Crystal record: Hf2Sc2IrNi2Zn (R-3m)

This crystal was built from Sc4IrNi2Zn (R-3m) by making a 2 + 2 superlattice of Sc and Hf (0001) planes ({111} on the underlying cubic axes).

VASP relaxed the cell in r2SCAN, with PBE PAW potentials (Sc_sv, Ni, Zn, Hf_pv, Ir), a 450 eV cutoff, Gaussian smearing of 0.1 eV. A copy was also relaxed with PBEsol (VASP) and the machine-learned potential MACE-MPA-0.

Computing times, on virtual CPUs of a shared Intel Xeon server
Method | k-points | One run
r2SCAN (VASP) | 10×10×10 | 8.1 min on 16 CPUs
PBEsol (VASP) | 10×10×10 | 2.4 min on 12 CPUs
TM (VASP) | 10×10×10 | 55 min on 6 CPUs
MACE-MPA-0 | n/a | under 1 s on 1 CPU
One run is the wall time to compute the 8-atom cell from scratch, at fixed geometry with those k-points, plus any analysis of its bands, orbitals and charges, which differs between methods.

The properties listed below are for a state with no moment on Ni. The density of states is a broadened average over interpolated bands, and can be 20% or more from the value at the Fermi level itself.

Property | Method and value
Formation energy (eV/atom) | r2SCAN gives −0.609, PBEsol gives −0.574, MACE-MPA-0 gives −0.585
Volume per atom (Å³) | r2SCAN gives 16.74, PBEsol gives 16.39, MACE-MPA-0 gives 17.11
Bulk modulus (GPa) | MACE-MPA-0 gives 122
Density of states within 0.4 eV of E_F (states/eV per atom) | r2SCAN gives 0.68, PBEsol gives 0.74

It has no band gap in r2SCAN.

At 0 K, MACE-MPA-0 finds no imaginary vibration in a supercell of 64 atoms.

The crystal is trigonal (R-3m). Its primitive cell in POSCAR format:
Hf2Sc2IrNi2Zn
1.0
4.5493 0 0
-2.2747 3.9398 0
0 2.6265 7.4728
Hf Sc Ni Zn Ir
2 2 2 1 1
Direct
0.8786 0.7571 0.3643
0.1214 0.2429 0.6357
0.628 0.256 0.116
0.372 0.744 0.884
0.7626 0.5252 0.7122
0.2374 0.4748 0.2878
0.5 0 0.5
0 0 0